Mn2Pd3Sn (P-3m1)

The starting structure is Materials Project mp-1221536.

VASP relaxed the atoms and the lattice in PBE, with PBE PAW potentials (Mn_pv, Pd, Sn_d), a 520 eV cutoff, Gaussian smearing of 0.1 eV and 7×7×3 k-points along the computed cell's own vectors. The spins are collinear and spin–orbit coupling is left out, so no moment has an orbital part. An atom's moment is the part within a sphere round it, so the atoms' moments needn't add up to the cell's. In a test, such moments on V to Ni lay typically 0.2 to 0.4 μB from measured ordered moments. In a test, a search of spin orders like the one below ended with antiparallel spins for three in four known antiferromagnets, and with parallel ones for seven in eight ferromagnets.

Computing times, on virtual CPUs of a shared Intel Xeon server
Method | k-points | Work | Runs | Total CPU time
PBE (VASP) | 7×7×3 | 1 cell of 12 atoms, relaxed | 5 | 2.2 h
A total includes any relaxation, mostly from another method's geometry, and further runs for band edges, spin states, other properties or references, whose cells and meshes can differ.

The PBE formation energy is against the pure elements, each relaxed by the same method, and has no fitted corrections. In a test on known compounds, such values lay typically 0.05 eV per atom from measured enthalpies, and over 0.18 in one case of ten. It doesn't show whether the crystal is stable against other compounds.

The crystal is trigonal (P-3m1). Its 12-atom cell in JSON:
{"lattice_angstrom": [[4.4865, 0.0, 0.0], [-2.2432, 3.8854, 0.0], [0.0, 0.0, 11.1071]], "species": ["Mn", "Mn", "Mn", "Mn", "Pd", "Pd", "Pd", "Pd", "Pd", "Pd", "Sn", "Sn"], "fractional": [[0.0, 0.0, 0.5], [0.3333, 0.6667, 0.1612], [0.6667, 0.3333, 0.8388], [0.0, 0.0, 0.0], [0.3333, 0.6667, 0.418], [0.6667, 0.3333, 0.0782], [0.0, 0.0, 0.7568], [0.0, 0.0, 0.2432], [0.3333, 0.6667, 0.9218], [0.6667, 0.3333, 0.582], [0.3333, 0.6667, 0.67], [0.6667, 0.3333, 0.33]]}

Spin moments in μB, in the same order of atoms:
PBE: 3.90 3.93 3.93 4.00 0.05 0.24 0.10 0.10 0.24 0.05 −0.06 −0.06

Net spin moment of the 12-atom cell: PBE gives 17.12 μB
Formation energy: PBE gives −0.311 eV/atom
Volume: PBE gives 16.13 Å³ per atom

In PBE the state given has parallel spins, and no gap or one of under 0.1 eV. Its spins started with sizes of 4 μB on Mn. The crystal was first relaxed from a start with parallel spins, and two other patterns of signs were then tried at that geometry. The first state is the one given. The nearest other had antiparallel spins that cancel, and lay within 1 meV per atom of Mn of it, above or below. So small a difference leaves the true order open. The relaxation kept the symmetry of the atoms and their starting spins. Any distortions of under 0.02 Å were then averaged out.